Tetragonal CaZn3Ga from first principles

CaZn3Ga was modelled from SrZn3Ga (I4mm) by replacing Sr by Ca.

Method
The geometry is from r2SCAN (our DFT code, 500 eV cutoff) under symmetry constraints. Values from PBEsol (our DFT code) follow a separate relaxation.

Computing times, on virtual CPUs of a shared AMD EPYC server
Method | k-points | One run
r2SCAN (our DFT code) | 8×8×8 | 38 s on 1 CPU
PBEsol (our DFT code) | 8×8×8 | 18 s on 1 CPU
r2SCAN+SOC (our DFT code) | 8×8×8 | 66 s on 1 CPU
r2SCAN-L (VASP) | 8×8×8 | not given
HSE06 (our DFT code) | 7×7×7 | 42 s on 4 CPUs
HISS+SOC (our DFT code) | 7×7×7 | 2.3 min on 12 CPUs
One run is the wall time to compute the 5-atom cell from scratch, at fixed geometry with those k-points, plus any analysis of its bands, orbitals and charges, which differs between methods.

The plasma energy is the unscreened one, from the bands' slopes on the Fermi surface, which was sampled on a fine grid of its own, and not on the k-mesh. It is not the plasmon's energy, which is shifted by transitions between bands. Among metals that have been measured, Drude fits to optical data mostly come within 10% of such values for simple and noble metals. They are up to about 40% lower for transition metals and their compounds, and lower still for strongly correlated ones. The mean over directions is a root mean square. The product ρλ of resistivity and mean free path follows from the Fermi surface alone, which was sampled on a fine grid of its own, and not on the k-mesh. It assumes one mean free path λ for all electrons, and gives neither ρ nor λ by itself. The smaller it is, the less resistivity a thin film's or wire's surfaces add. As a guide to real films it is rough: among metals that have been measured, fits to resistivity against thickness match it for some, and are larger for most, at times tenfold. The mean over directions is a harmonic one.

Structure
The crystal is tetragonal, I4mm (No. 107), with a = 4.184 Å, c = 10.660 Å. Its sites are Zn 2a (0, 0, 0.6157), 4b (0, 1/2, 0.2490); Ga 2a (0, 0, 0.3837); Ca 2a (0, 0, 0.9995).

Properties
Property | r2SCAN | PBEsol
Formation energy (eV/atom) | −0.332 | −0.296
Volume per atom (Å³) | 18.66 | 18.28
Drude plasma energy (mean over directions), in eV | 6.75 | 6.74
Resistivity times mean free path, ρλ (mean over directions), in 10⁻¹⁶ Ω m² | 10.2 | 9.9

It has no band gap in r2SCAN, and the states at the Fermi level are mainly Ga p and Zn p. It has none in HSE06 or HISS+SOC either.

Stability
At 0 K, PBEsol finds no imaginary vibration in a supercell of 135 atoms.